Tetragonal Mn2PtZn from first principles

This crystal was modelled from Mn2PdZn (P4/mmm; itself made from MnZn by substitution) by replacing Pd by Pt.

VASP relaxed the cell in PBE, with PBE PAW potentials (Mn_pv, Zn, Pt), a 500 eV cutoff, Gaussian smearing of 0.1 eV. That geometry also served for r2SCAN (Quantum ESPRESSO). A copy was also relaxed with the machine-learned potential SevenNet-l3i5.

Computing times, on virtual CPUs of a shared server
Method | k-points | One run
PBE (VASP) | 9×9×7 | not given
r2SCAN (Quantum ESPRESSO) | 9×9×7 | 13 min on 8 CPUs
SevenNet-l3i5 | n/a | under 1 s on 1 CPU
One run is the wall time to compute the 8-atom cell from scratch, at fixed geometry with those k-points, plus any analysis of its bands, orbitals and charges, which differs between methods.

A machine-learned potential finds that this structure, once disturbed, distorts and gains at least 15 meV per atom. The density of states is a broadened average over interpolated bands, and can be 20% or more from the value at the Fermi level itself. The formation energy's elemental references include antiferromagnetic fcc Mn. Bulk Mn2PtZn was computed with one antiparallel order, which can lower its symmetry. At its relaxed geometry under PBE, the parallel order ends about 80 meV per magnetic atom higher, and no other order was tried.

{"space_group": "P4/mmm (No. 123)", "abc_angstrom": [3.195, 3.195, 5.683], "angles": [90, 90, 90], "sites": [["Mn", "2g", 0, 0, 0.2468], ["Zn", "1c", 0.5, 0.5, 0], ["Pt", "1d", 0.5, 0.5, 0.5]]}

At 0 K, SevenNet-l3i5 finds it unstable, with imaginary vibration at the zone centre (down to 52i cm⁻¹).

Property | PBE | SevenNet-l3i5 | r2SCAN
Formation energy (eV/atom) | −0.164 | −0.223 | n/a
Volume per atom (Å³) | 14.50 | 14.43 | n/a
Bulk modulus (GPa) | n/a | 108 | n/a
Density of states within 0.4 eV of E_F (states/eV per atom) | 0.76 | n/a | 0.45

It has no band gap in PBE, and the states at the Fermi level are mainly Mn d.